Relaxed structures: Si

In pure Si, one Si atom in 32 (site 2 of 2) was replaced by Ge, As or Sb. All runs used one cell of 32 atoms, in which the atoms and the lattice relaxed.

Ge substituting for Si (site 2 of 2) in Si (R-3), 1 in 32, relaxed in PBE (GPAW):
{"group": "R3", "cell": {"a": 9.481, "c": 22.681}, "sites": [["Ge", "3a", 0, 0, 0.8206], ["Si", "3a", 0, 0, 0.071], ["Si", "3a", 0, 0, 0.1784], ["Si", "3a", 0, 0, 0.3213], ["Si", "3a", 0, 0, 0.4285], ["Si", "3a", 0, 0, 0.5715], ["Si", "3a", 0, 0, 0.6783], ["Si", "3a", 0, 0, 0.9307], ["Si", "9b", 0.0346, 0.7686, 0.5621], ["Si", "9b", 0.0361, 0.7694, 0.312], ["Si", "9b", 0.037, 0.7642, 0.8119], ["Si", "9b", 0.0382, 0.771, 0.0615], ["Si", "9b", 0.1008, 0.4005, 0.1048], ["Si", "9b", 0.1019, 0.4006, 0.8549], ["Si", "9b", 0.1024, 0.3997, 0.6047], ["Si", "9b", 0.1025, 0.4007, 0.3548]]}

As substituting for Si (site 2 of 2) in Si (R-3), 1 in 32, relaxed in PBE (GPAW):
{"group": "R3", "cell": {"a": 9.491, "c": 22.682}, "sites": [["As", "3a", 0, 0, 0.8205], ["Si", "3a", 0, 0, 0.0712], ["Si", "3a", 0, 0, 0.1785], ["Si", "3a", 0, 0, 0.3212], ["Si", "3a", 0, 0, 0.4283], ["Si", "3a", 0, 0, 0.5717], ["Si", "3a", 0, 0, 0.6781], ["Si", "3a", 0, 0, 0.9303], ["Si", "9b", 0.0319, 0.768, 0.5626], ["Si", "9b", 0.037, 0.7604, 0.8128], ["Si", "9b", 0.0374, 0.7708, 0.3123], ["Si", "9b", 0.0375, 0.77, 0.0611], ["Si", "9b", 0.1008, 0.4006, 0.1046], ["Si", "9b", 0.1008, 0.401, 0.8546], ["Si", "9b", 0.1012, 0.4013, 0.3547], ["Si", "9b", 0.1023, 0.3983, 0.6041]]}

Sb substituting for Si (site 2 of 2) in Si (R-3), 1 in 32, relaxed in PBE (GPAW):
{"group": "R3", "cell": {"a": 9.544, "c": 22.747}, "sites": [["Sb", "3a", 0, 0, 0.8166], ["Si", "3a", 0, 0, 0.0702], ["Si", "3a", 0, 0, 0.1779], ["Si", "3a", 0, 0, 0.3216], ["Si", "3a", 0, 0, 0.4287], ["Si", "3a", 0, 0, 0.5708], ["Si", "3a", 0, 0, 0.6773], ["Si", "3a", 0, 0, 0.9348], ["Si", "9b", 0.0304, 0.7676, 0.5637], ["Si", "9b", 0.0371, 0.7714, 0.3129], ["Si", "9b", 0.0402, 0.6243, 0.4802], ["Si", "9b", 0.0448, 0.7763, 0.0608], ["Si", "9b", 0.0977, 0.4026, 0.1041], ["Si", "9b", 0.0991, 0.4034, 0.8547], ["Si", "9b", 0.1026, 0.4022, 0.3538], ["Si", "9b", 0.1027, 0.3981, 0.6038]]}
